Cu3IrIn8 (Pm-3m)

Cu3IrIn8 was built from IrIn2 (Fm-3m) by replacing 75% of the Ir by Cu in an ordered pattern.

The DFT code relaxed the cell in r2SCAN, with the DFT code's soft PAW datasets, plane waves to 500 eV, Gaussian smearing of 0.1 eV. A copy was also relaxed with the hybrid HSE06 and PBEsol.

Computing times, on virtual CPUs of a shared AMD EPYC server
Method | k-points | One run
r2SCAN | 5×5×5 | 37 s on 1 CPU
PBEsol | 5×5×5 | 19 s on 1 CPU
r2SCAN+D3(BJ)-ATM+SOC | 5×5×5 | 37 s on 2 CPUs
HSE06 | 5×5×5 | 31 s on 8 CPUs
One run is the wall time to compute the 12-atom cell from scratch, at fixed geometry with those k-points, plus any analysis of its bands, orbitals and charges, which differs between methods.

r2SCAN: This metal's shear constants change too much with the k-mesh or smearing to give. HSE06 tends to make a metal's bands too wide and its moments too large, so a GGA is often nearer to measurement. The density of states is a broadened average over interpolated bands, and can be 20% or more from the value at the Fermi level itself.

The crystal is cubic (Pm-3m). Its primitive cell in POSCAR format:
Cu3IrIn8
1.0
0 -6.3148 0
0 0 6.3148
-6.3148 0 0
In Cu Ir
8 3 1
Direct
0.7502 0.2498 0.7498
0.7502 0.7502 0.2502
0.2498 0.2498 0.2502
0.2498 0.7502 0.7498
0.2498 0.7502 0.2502
0.2498 0.2498 0.7498
0.7502 0.7502 0.7498
0.7502 0.2498 0.2502
0 0 0
0 0.5 0.5
0.5 0 0.5
0.5 0.5 0

At 0 K, PBEsol finds no imaginary vibration at the zone centre.

Property | Method and value
Formation energy (eV/atom) | r2SCAN gives −0.124, HSE06 gives −0.115, PBEsol gives −0.055
Volume per atom (Å³) | r2SCAN gives 20.98, HSE06 gives 21.32, PBEsol gives 20.64
Bulk modulus (GPa) | r2SCAN gives 79, HSE06 gives 71, PBEsol gives 80
Density of states within 0.4 eV of E_F (states/eV per atom) | r2SCAN gives 0.40, HSE06 gives 0.35, PBEsol gives 0.41

It has no band gap in r2SCAN. It has none in HSE06 either. With 6×6×6 k-points in place of 5×5×5, r2SCAN gives a density of states within 0.4 eV of E_F of 0.35 states/eV per atom.